Relaxed structures: CoNiGeSi

A uniaxial stress strained CoNiGeSi along [100]. Positive strain is tensile. Indices refer to the conventional cell of the ordered crystal (Pmc21). The atoms and the rest of the lattice relaxed, so that the only stress is the imposed one.

CoNiGeSi (Pmc21), -1.5% uniaxial strain along [100], relaxed in PBE (GPAW):
{"group": "Pmc2_1", "cell": {"a": 3.223, "b": 5.93, "c": 5.324}, "sites": [["Co", "2a", 0, 0.0531, 0.5064], ["Ge", "2a", 0, 0.319, 0.1848], ["Ni", "2b", 0.5, 0.4376, 0.5011], ["Si", "2b", 0.5, 0.1654, 0.8077]]}

CoNiGeSi (Pmc21), +1.5% uniaxial strain along [100], relaxed in PBE (GPAW):
{"group": "Pmc2_1", "cell": {"a": 3.321, "b": 5.874, "c": 5.244}, "sites": [["Co", "2a", 0, 0.0511, 0.5071], ["Ge", "2a", 0, 0.3239, 0.1846], ["Ni", "2b", 0.5, 0.4371, 0.5002], ["Si", "2b", 0.5, 0.1602, 0.8081]]}

CoNiGeSi (Pmc21), +3% uniaxial strain along [100], relaxed in PBE (GPAW):
{"group": "Pmc2_1", "cell": {"a": 3.37, "b": 5.846, "c": 5.205}, "sites": [["Co", "2a", 0, 0.0502, 0.5076], ["Ge", "2a", 0, 0.3263, 0.1845], ["Ni", "2b", 0.5, 0.4371, 0.4996], ["Si", "2b", 0.5, 0.1576, 0.8083]]}

CoNiGeSi (Pmc21), +3% uniaxial strain along [100], other dimensions held, relaxed in PBE (GPAW):
{"group": "Pmc2_1", "cell": {"a": 3.37, "b": 5.901, "c": 5.287}, "sites": [["Co", "2a", 0, 0.0495, 0.5062], ["Ge", "2a", 0, 0.3249, 0.1858], ["Ni", "2b", 0.5, 0.4372, 0.5012], ["Si", "2b", 0.5, 0.1586, 0.8069]]}
